Computed properties of Rb2BaZn2S4 (C2/m)

Rb2BaZn2S4 was built from Rb2CaZn2S4 (C2/m) by replacing Ca by Ba.

The geometry is from PBEsol (GPAW, 550 eV cutoff) under symmetry constraints. Single-point runs followed with the hybrid HSE06 (VASP) and TASK (VASP). Values from the machine-learned potential SevenNet-0 follow a separate relaxation.

Computing times, on virtual CPUs of a shared Intel Xeon server
Method | k-points | One run
PBEsol (GPAW) | 6×3×6 | 3.9 min on 4 CPUs
TASK (VASP) | 6×3×6 | not given
r2SCAN (GPAW) | 6×3×6 | 22 min on 8 CPUs
revM11 (VASP) | 3×2×3 | not given
HSE06 (VASP) | 3×2×3 | not given
SevenNet-0 | n/a | under 1 s on 1 CPU
One run is the wall time to compute the 9-atom cell from scratch, at fixed geometry with those k-points, plus any analysis of its bands, orbitals and charges, which differs between methods.

The formation energy's elemental references include the S8 molecule. TASK is a meta-GGA for band gaps, whose exchange depends strongly on the kinetic energy density, with LDA correlation.

Monoclinic, C2/m (No. 12), with a = 16.363 Å, b = 4.093 Å, c = 8.468 Å, β = 116.6°
S 4i (0.2147, 0, 0.141), 4i (0.4758, 0, 0.248)
Ba 2a (0, 0, 0)
Zn 4i (0.3283, 0, 0.037)
Rb 4i (0.1215, 0, 0.571)

Property | Method and value
Band gap (eV) | PBEsol gives 1.95, HSE06 gives 3.14, TASK gives 3.79
Formation energy (eV/atom) | PBEsol gives −1.237, SevenNet-0 gives −1.230
Volume per atom (Å³) | PBEsol gives 28.16, SevenNet-0 gives 29.31
Bulk modulus (GPa) | PBEsol gives 23, SevenNet-0 gives 25
Harmonic-mean electron mass (m_e) | TASK gives 0.605
Shear modulus (GPa) | PBEsol gives 14, SevenNet-0 gives 11
Debye temperature from elasticity (K) | PBEsol gives 213, SevenNet-0 gives 192
Highest TO phonon at Γ (cm⁻¹) | PBEsol gives 318, SevenNet-0 gives 282

In PBEsol the gap is nearly direct; the valence edge is mainly S p. revM11 typically makes a semiconductor's gap 4.3 eV too wide. The hybrid revM11 in the program VASP disagrees on the band gap, giving 7.50 eV.

At 0 K, PBEsol finds no imaginary vibration at the zone centre.